Relaxed structures: HfSn4Se10

The amount of Bi in HfSn4Se10 was varied, by putting it in place of one Sn atom (site 1 of 2) in cells of 45 and 15 atoms. In each cell the atoms and the lattice relaxed.

HfSn4Se10 (P-3m1), relaxed in LDA (GPAW):
{"group": "P-3m1", "cell": {"a": 3.767, "c": 29.692}, "sites": [["Hf", "1b", 0, 0, 0.5], ["Se", "2d", "1/3", "2/3", 0.1535], ["Se", "2d", "1/3", "2/3", 0.3528], ["Se", "2d", "1/3", "2/3", 0.5514], ["Se", "2d", "1/3", "2/3", 0.7538], ["Se", "2d", "1/3", "2/3", 0.9532], ["Sn", "2c", 0, 0, 0.1001], ["Sn", "2c", 0, 0, 0.2996]]}

Bi substituting for Sn (site 1 of 2) in HfSn4Se10 (P-3m1), 8.33% Bi, relaxed in r2SCAN+D3(BJ) (VASP):
{"group": "P31m", "cell": {"a": 6.617, "c": 31.172}, "sites": [["Bi", "1a", 0, 0, 0.8998], ["Hf", "1a", 0, 0, 0.4996], ["Hf", "2b", "1/3", "2/3", 0.4996], ["Se", "3c", 0, 0.3327, 0.7488], ["Se", "3c", 0, 0.3333, 0.5484], ["Se", "3c", 0, 0.3334, 0.3515], ["Se", "3c", 0, 0.3338, 0.1521], ["Se", "3c", 0, 0.3515, 0.952], ["Se", "3c", 0, 0.6489, 0.8474], ["Se", "3c", 0, 0.6662, 0.6476], ["Se", "3c", 0, 0.6667, 0.4508], ["Se", "3c", 0, 0.6667, 0.2504], ["Se", "3c", 0, 0.6673, 0.0509], ["Sn", "1a", 0, 0, 0.1017], ["Sn", "1a", 0, 0, 0.301], ["Sn", "1a", 0, 0, 0.698], ["Sn", "2b", "1/3", "2/3", 0.1014], ["Sn", "2b", "1/3", "2/3", 0.301], ["Sn", "2b", "1/3", "2/3", 0.6983], ["Sn", "2b", "1/3", "2/3", 0.8997]]}

Bi substituting for Sn (site 1 of 2) in HfSn4Se10 (P-3m1), 8.33% Bi, relaxed in rev-vdW-DF2 (VASP):
{"group": "P31m", "cell": {"a": 6.667, "c": 30.592}, "sites": [["Bi", "1a", 0, 0, 0.9], ["Hf", "1a", 0, 0, 0.4997], ["Hf", "2b", "1/3", "2/3", 0.4997], ["Se", "3c", 0, 0.3315, 0.7521], ["Se", "3c", 0, 0.3333, 0.5497], ["Se", "3c", 0, 0.3335, 0.3523], ["Se", "3c", 0, 0.3349, 0.1535], ["Se", "3c", 0, 0.352, 0.9544], ["Se", "3c", 0, 0.6477, 0.8458], ["Se", "3c", 0, 0.665, 0.647], ["Se", "3c", 0, 0.6666, 0.4496], ["Se", "3c", 0, 0.6668, 0.2474], ["Se", "3c", 0, 0.6683, 0.0483], ["Sn", "1a", 0, 0, 0.1013], ["Sn", "1a", 0, 0, 0.2999], ["Sn", "1a", 0, 0, 0.699], ["Sn", "2b", "1/3", "2/3", 0.1006], ["Sn", "2b", "1/3", "2/3", 0.2998], ["Sn", "2b", "1/3", "2/3", 0.6998], ["Sn", "2b", "1/3", "2/3", 0.9001]]}

Bi substituting for Sn (site 1 of 2) in HfSn4Se10 (P-3m1), 25% Bi, relaxed in r2SCAN+D3(BJ) (VASP):
15
Lattice="-1.915 3.3169 0 -1.915 -3.3169 0 0 0 31.2221" pbc="T T T"
Se -1.915 1.106 1.622
Sn 0 0 3.198
Se -1.915 -1.106 4.773
Se -1.915 1.106 7.831
Sn 0 0 9.404
Se -1.915 -1.106 10.976
Se -1.915 1.106 14.072
Hf 0 0 15.589
Se -1.915 -1.106 17.105
Se -1.915 1.106 20.196
Sn 0 0 21.77
Se -1.915 -1.106 23.346
Se -1.915 1.106 26.314
Bi 0 0 28.095
Se -1.915 -1.106 29.876

Bi substituting for Sn (site 1 of 2) in HfSn4Se10 (P-3m1), 25% Bi, relaxed in rev-vdW-DF2 (VASP):
15
Lattice="-1.928 3.3394 0 -1.928 -3.3394 0 0 0 30.6087" pbc="T T T"
Se -1.928 1.113 1.466
Sn 0 0 3.081
Se -1.928 -1.113 4.688
Se -1.928 1.113 7.571
Sn 0 0 9.175
Se -1.928 -1.113 10.776
Se -1.928 1.113 13.769
Hf 0 0 15.297
Se -1.928 -1.113 16.825
Se -1.928 1.113 19.813
Sn 0 0 21.418
Se -1.928 -1.113 23.033
Se -1.928 1.113 25.73
Bi 0 0 27.551
Se -1.928 -1.113 29.373

Bi substituting for Sn (site 1 of 2) in HfSn4Se10 (P-3m1), 25% Bi, relaxed in LDA (GPAW):
15
Lattice="-1.8982 3.2878 0 -1.8982 -3.2878 0 0 0 29.2073" pbc="T T T"
Se -1.898 1.096 1.286
Sn 0 0 2.889
Se -1.898 -1.096 4.47
Se -1.898 1.096 7.12
Sn 0 0 8.696
Se -1.898 -1.096 10.267
Se -1.898 1.096 13.1
Hf 0 0 14.61
Se -1.898 -1.096 16.121
Se -1.898 1.096 18.94
Sn 0 0 20.515
Se -1.898 -1.096 22.118
Se -1.898 1.096 24.514
Bi 0 0 26.307
Se -1.898 -1.096 28.103
